Crystal record: Fe3GaC (Pm-3m)

This crystal was modelled from Mn3GaN (Pm-3m) by replacing N by C, then replacing Mn by Fe.

PBE: plane-wave DFT, gave the structure
PET-OMat-S: machine-learned potential, relaxed for itself

Computing times, on virtual CPUs of a shared Intel Xeon (Granite Rapids) server
Method | k-points | One run
PBE | 10×10×10 | 45 s on 1 CPU
PET-OMat-S | n/a | under 1 s on 1 CPU
One run is the wall time to compute the 5-atom cell from scratch, at fixed geometry with those k-points, plus any analysis of its bands, orbitals and charges, which differs between methods.

The density of states is a broadened average over interpolated bands, and can be 20% or more from the value at the Fermi level itself. The formation energy's elemental references include diamond-cubic C. Bulk Fe3GaC was computed with parallel spins. At its relaxed geometry under PBE, the lower of two antiparallel starts ends about 35 meV per magnetic atom higher, and no other order was tried.

The crystal is cubic (Pm-3m). Its primitive cell in POSCAR format:
Fe3GaC
1.0
3.7601 0 0
0 3.7601 0
0 0 3.7601
C Fe Ga
1 3 1
Direct
0.5 0.5 0.5
0.5 0.5 0
0.5 0 0.5
0 0.5 0.5
0 0 0

Property | PBE | PET-OMat-S
Formation energy (eV/atom) | −0.093 | −0.088
Spin moment per atom (μB) | 0.64 | n/a
Volume per atom (Å³) | 10.63 | 10.45
Bulk modulus (GPa) | 220 | 200
Density of states at E_F (states/eV per atom) | 0.83 | n/a
Shear modulus (GPa) | 95 | 117
Debye temperature from elasticity (K) | 530 | 581
Highest phonon at Γ (cm⁻¹) | 637 | 666

It has no band gap in PBE, and the states at the Fermi level are mainly Fe d.

At 0 K, PBE finds no imaginary vibration at the zone centre.